VWCN (R-3m)

This crystal was derived from VTiCN (R-3m; itself made from TiN by substitution) by replacing Ti by W.

Method
The DFT code relaxed the cell in PBEsol, with the DFT code's soft PAW datasets, plane waves to 420 eV, Gaussian smearing of 0.1 eV. That geometry also served for the hybrid HSE06. A copy was also relaxed with the machine-learned potential SevenNet-l3i5 and r2SCAN.

Computing times, on virtual CPUs of a shared AMD EPYC server
Method | k-points | One run
PBEsol | 15×15×15 | 50 s on 1 CPU
r2SCAN | 15×15×15 | 86 s on 1 CPU
HSE06 | 12×12×12 | 37 s on 16 CPUs
SevenNet-l3i5 | n/a | under 1 s on 1 CPU
PBEsol+DMFT (w2dynamics) | 14×14×14 | not given
One run is the wall time to compute the 8-atom cell from scratch, at fixed geometry with those k-points, plus any analysis of its bands, orbitals and charges, which differs between methods. DMFT's k-points and times are for primitive cells, which can have fewer atoms, and one run covers its bands and all the iterations of its loop.

A machine-learned potential finds that this structure, once disturbed, distorts and gains at least 14 meV per atom. The formation energy's elemental references include diamond-cubic C. HSE06 tends to make a metal's bands too wide and its moments too large, so a GGA is often nearer to measurement. The density of states is a broadened average over interpolated bands, and can be 20% or more from the value at the Fermi level itself.

Structure
The crystal is trigonal (R-3m). Its primitive cell in extended XYZ format, in Å:
8
Lattice="-2.9853 0 0 1.4927 -2.5854 0 1.4927 0.8618 9.8554" pbc="T T T"
C 0 -1.724 2.305
C 0 0 7.55
N 1.493 -0.862 4.928
N 0 0 0
W 0 -1.724 6.385
W 0 0 3.47
V -1.493 -0.862 1.259
V 1.493 -0.862 8.596

Stability
At 0 K, PBEsol finds no imaginary vibration at the zone centre, though SevenNet-l3i5 finds it unstable against strain.

Properties
Property | Method and value
Formation energy (eV/atom) | PBEsol gives −0.401, SevenNet-l3i5 gives −0.300, r2SCAN gives −0.381
Volume per atom (Å³) | PBEsol gives 9.51, SevenNet-l3i5 gives 9.69, r2SCAN gives 9.68
Bulk modulus (GPa) | PBEsol gives 315
Density of states at E_F (states/eV per atom) | PBEsol gives 0.59, HSE06 gives 0.38, r2SCAN gives 0.50
Shear modulus (GPa) | PBEsol gives 104
Debye temperature from elasticity (K) | PBEsol gives 478
Highest phonon at Γ (cm⁻¹) | PBEsol gives 743, SevenNet-l3i5 gives 779

It has no band gap in PBEsol, and the states at the Fermi level are mainly V d and W d. It has none in HSE06 either. Dynamical mean-field theory (PBEsol+DMFT in w2dynamics; U = 5.8 eV and J = 0.64 eV on V d; a static U of 6 eV on N p) describes the paramagnet at 600 K. Such results depend on U and J, and some true Mott insulators stay metals. The paramagnet is a Fermi liquid. It has a mass enhancement of 1.2 and no large unscreened d moment.